Relaxed structures: Ge2SiC

In Ge2SiC, every Ge atom was replaced by Sn or Pb. Each began in the structure of Ge2SiC, and the atoms and the lattice relaxed within its symmetry.

Ge2SiC (P-6m2), unstable to distortion according to a learned potential, relaxed in r2SCAN+rVV10 (VASP):
{"group": "P-6m2", "cell": {"a": 3.654, "c": 7.106}, "sites": [["C", "1b", 0, 0, 0.5], ["Ge", "1c", "1/3", "2/3", 0], ["Ge", "1d", "1/3", "2/3", 0.5], ["Si", "1e", "2/3", "1/3", 0]]}

Ge2SiC (P-6m2), unstable to distortion according to a learned potential, relaxed in LDA (SIESTA) (doubtful: it relaxed to a cell whose proportions differ from the given one's by over 8%):
{"group": "P-6m2", "cell": {"a": 3.683, "c": 6.61}, "sites": [["C", "1b", 0, 0, 0.5], ["Ge", "1c", "1/3", "2/3", 0], ["Ge", "1d", "1/3", "2/3", 0.5], ["Si", "1e", "2/3", "1/3", 0]]}

Sn2SiC (P-6m2), unstable to distortion according to a learned potential, relaxed in r2SCAN+rVV10 (VASP):
{"group": "P-6m2", "cell": {"a": 4.024, "c": 7.168}, "sites": [["C", "1b", 0, 0, 0.5], ["Si", "1e", "2/3", "1/3", 0], ["Sn", "1c", "1/3", "2/3", 0], ["Sn", "1d", "1/3", "2/3", 0.5]]}

Sn2SiC (P-6m2), unstable to distortion according to a learned potential, relaxed in LDA (SIESTA) (doubtful: it relaxed to a cell whose proportions differ from the given one's by over 8%):
{"group": "P-6m2", "cell": {"a": 4.06, "c": 6.551}, "sites": [["C", "1b", 0, 0, 0.5], ["Si", "1e", "2/3", "1/3", 0], ["Sn", "1c", "1/3", "2/3", 0], ["Sn", "1d", "1/3", "2/3", 0.5]]}

Pb2SiC (P-6m2), unstable to distortion according to a learned potential, relaxed in r2SCAN+rVV10 (VASP) (doubtful: two programs disagree under rev-vdW-DF2):
{"group": "P-6m2", "cell": {"a": 4.17, "c": 7.345}, "sites": [["C", "1b", 0, 0, 0.5], ["Pb", "1c", "1/3", "2/3", 0], ["Pb", "1d", "1/3", "2/3", 0.5], ["Si", "1e", "2/3", "1/3", 0]]}
